Relaxed structures: Zn4Se3Te

Shear strain was applied to Zn4Se3Te between [100] and [001]. The strain is the decrease of the right angle between them, in hundredths of a radian. Indices refer to the conventional cell of the ordered crystal (Pmm2). On the tetragonal axes of the simpler crystal in which Se and Te aren't told apart, [001] is of the type <001> and [100] is of the type <100>. Only the atoms relaxed in the strained cells.

Zn4Se3Te (Pmm2), relaxed in r2SCAN+rVV10 (our DFT code):
{"group": "Pmm2", "cell": {"a": 4.114, "b": 8.214, "c": 5.607}, "sites": [["Se", "1a", 0, 0, 0.2569], ["Se", "2h", 0.5, 0.2465, 0.7358], ["Te", "1b", 0, 0.5, 0.292], ["Zn", "1c", 0.5, 0, 0.0014], ["Zn", "1d", 0.5, 0.5, 0.9888], ["Zn", "2g", 0, 0.2469, 0.9946]]}

Zn4Se3Te (Pmm2), relaxed in LDA (VASP):
{"group": "Pmm2", "cell": {"a": 4.039, "b": 8.06, "c": 5.438}, "sites": [["Se", "1a", 0, 0, 0.2679], ["Se", "2h", 0.5, 0.2465, 0.725], ["Te", "1b", 0, 0.5, 0.3027], ["Zn", "1c", 0.5, 0, 0.0019], ["Zn", "1d", 0.5, 0.5, 0.9889], ["Zn", "2g", 0, 0.2468, 0.9943]]}

Zn4Se3Te (Pmm2), +1.8% shear strain between [100] and [001], relaxed in r2SCAN+rVV10 (our DFT code):
{"group": "Pm", "cell": {"a": 4.115, "b": 8.213, "c": 5.608, "beta": 91.03}, "sites": [["Se", "1a", 0.9937, 0, 0.7431], ["Se", "2c", 0.5046, 0.2465, 0.2641], ["Te", "1b", 0.9966, 0.5, 0.708], ["Zn", "1a", 0.4995, 0, 0.9986], ["Zn", "1b", 0.5023, 0.5, 0.0112], ["Zn", "2c", 0.9993, 0.2469, 0.0054]]}

Zn4Se3Te (Pmm2), +1.8% shear strain between [100] and [001], relaxed in rVV10 (our DFT code):
{"group": "Pm", "cell": {"a": 4.197, "b": 8.378, "c": 5.547, "beta": 91.03}, "sites": [["Se", "1a", 0.9933, 0, 0.7322], ["Se", "2c", 0.504, 0.2459, 0.2739], ["Te", "1b", 0.9983, 0.5, 0.7002], ["Zn", "1a", 0.4991, 0, 0.9977], ["Zn", "1b", 0.5034, 0.5, 0.0119], ["Zn", "2c", 0.9989, 0.2463, 0.0051]]}

Zn4Se3Te (Pmm2), +1.8% shear strain between [100] and [001], relaxed in LDA (VASP):
{"group": "Pm", "cell": {"a": 4.039, "b": 8.061, "c": 5.437, "beta": 91.03}, "sites": [["Se", "1a", 0.9931, 0, 0.732], ["Se", "2c", 0.5047, 0.2465, 0.275], ["Te", "1b", 0.997, 0.5, 0.6973], ["Zn", "1a", 0.4992, 0, 0.9981], ["Zn", "1b", 0.5027, 0.5, 0.0112], ["Zn", "2c", 0.9992, 0.2468, 0.0057]]}

Zn4Se3Te (Pmm2), +3.6% shear strain between [100] and [001], relaxed in r2SCAN+rVV10 (our DFT code):
{"group": "Pm", "cell": {"a": 4.115, "b": 8.213, "c": 5.608, "beta": 92.06}, "sites": [["Se", "1a", 0.9875, 0, 0.743], ["Se", "2c", 0.5093, 0.2464, 0.2641], ["Te", "1b", 0.9932, 0.5, 0.7081], ["Zn", "1a", 0.499, 0, 0.9986], ["Zn", "1b", 0.5047, 0.5, 0.0114], ["Zn", "2c", 0.9985, 0.2468, 0.0053]]}

Zn4Se3Te (Pmm2), +3.6% shear strain between [100] and [001], relaxed in rVV10 (our DFT code):
{"group": "Pm", "cell": {"a": 4.197, "b": 8.378, "c": 5.548, "beta": 92.06}, "sites": [["Se", "1a", 0.987, 0, 0.7322], ["Se", "2c", 0.5079, 0.2459, 0.2738], ["Te", "1b", 0.9965, 0.5, 0.7003], ["Zn", "1a", 0.4984, 0, 0.9978], ["Zn", "1b", 0.5068, 0.5, 0.0121], ["Zn", "2c", 0.9978, 0.2463, 0.005]]}

Zn4Se3Te (Pmm2), +3.6% shear strain between [100] and [001], relaxed in LDA (VASP):
{"group": "Pm", "cell": {"a": 4.04, "b": 8.061, "c": 5.437, "beta": 92.06}, "sites": [["Se", "1a", 0.9861, 0, 0.732], ["Se", "2c", 0.5095, 0.2464, 0.2749], ["Te", "1b", 0.994, 0.5, 0.6974], ["Zn", "1a", 0.4984, 0, 0.9981], ["Zn", "1b", 0.5054, 0.5, 0.0113], ["Zn", "2c", 0.9985, 0.2468, 0.0056]]}

Zn4Se3Te (Pmm2), +5.4% shear strain between [100] and [001], relaxed in r2SCAN+rVV10 (our DFT code):
{"group": "Pm", "cell": {"a": 4.116, "b": 8.213, "c": 5.609, "beta": 93.09}, "sites": [["Se", "1a", 0.9811, 0, 0.7429], ["Se", "2c", 0.5137, 0.2463, 0.264], ["Te", "1b", 0.9903, 0.5, 0.7084], ["Zn", "1a", 0.4985, 0, 0.9984], ["Zn", "1b", 0.5075, 0.5, 0.0117], ["Zn", "2c", 0.9976, 0.2467, 0.0053]]}

Zn4Se3Te (Pmm2), +5.4% shear strain between [100] and [001], relaxed in rVV10 (our DFT code):
{"group": "Pm", "cell": {"a": 4.198, "b": 8.378, "c": 5.549, "beta": 93.09}, "sites": [["Se", "1a", 0.9811, 0, 0.7321], ["Se", "2c", 0.5114, 0.2459, 0.2737], ["Te", "1b", 0.9949, 0.5, 0.7005], ["Zn", "1a", 0.498, 0, 0.9977], ["Zn", "1b", 0.5101, 0.5, 0.0124], ["Zn", "2c", 0.9965, 0.2463, 0.0049]]}

Zn4Se3Te (Pmm2), +5.4% shear strain between [100] and [001], relaxed in LDA (VASP):
{"group": "Pm", "cell": {"a": 4.041, "b": 8.061, "c": 5.438, "beta": 93.09}, "sites": [["Se", "1a", 0.9789, 0, 0.7318], ["Se", "2c", 0.5143, 0.2463, 0.2749], ["Te", "1b", 0.9912, 0.5, 0.6976], ["Zn", "1a", 0.4973, 0, 0.998], ["Zn", "1b", 0.5084, 0.5, 0.0115], ["Zn", "2c", 0.9977, 0.2467, 0.0056]]}
